KRb3Pt2H4 (Pm)

This crystal was built from Rb2PtH2 (R-3m) by replacing 25% of the Rb by K in an ordered pattern.

Structure relaxed by r2SCAN in our DFT code. Also run on that structure: the hybrid HSE06 (Quantum ESPRESSO).

Computing times, on virtual CPUs of a shared AMD EPYC server
Method | k-points | One run
r2SCAN (our DFT code) | 5×4×3 | not given
r2SCAN (Quantum ESPRESSO) | 5×4×3 | 16 min on 2 CPUs
MS-B86bl (VASP) | 5×4×3 | not given
TPSSh (VASP) | 3×2×2 | not given
HSE06 (Quantum ESPRESSO) | 3×2×2 | 8.6 min on 6 CPUs
One run is the wall time to compute the 10-atom cell from scratch, at fixed geometry with those k-points, plus any analysis of its bands, orbitals and charges, which differs between methods.

The HSE06 k-mesh misses a band edge, which was reached by a step of 0.23 eV along the r2SCAN bands. Spin-orbit coupling is left out of the properties listed below, though the crystal holds Pt.

{"space_group": "Pm (No. 6)", "abc_angstrom": [6.621, 5.193, 8.41], "angles": [90, 107.54, 90], "sites": [["H", "1b", 0.6938, 0.5, 0.4088], ["H", "1a", 0.1776, 0, 0.902], ["H", "1a", 0.8264, 0, 0.1109], ["H", "1b", 0.302, 0.5, 0.5787], ["K", "1b", 0.0083, 0.5, 0.2473], ["Rb", "1a", 0.5064, 0, 0.7464], ["Rb", "1a", 0.4937, 0, 0.2518], ["Rb", "1b", 0.9933, 0.5, 0.7534], ["Pt", "1a", 0.0006, 0, 0.0061], ["Pt", "1b", 0.4979, 0.5, 0.4946]]}

Property | Method and value
Band gap (eV) | r2SCAN gives 2.42, HSE06 gives 3.07
Formation energy (eV/atom) | r2SCAN gives −0.370
Volume per atom (Å³) | r2SCAN gives 27.57
Mean static permittivity | r2SCAN gives 5.6

In r2SCAN the gap is nearly direct in this ordered cell; the valence edge is mainly Pt d; the conduction edge is mainly Rb s and K s. Local-orbital LDA in the program SIESTA disagrees on the volume per atom, giving 24.41 Å³. MS-B86bl in the program VASP disagrees on the volume per atom, giving 30.17 Å³.

At 0 K, r2SCAN finds no imaginary vibration at the zone centre.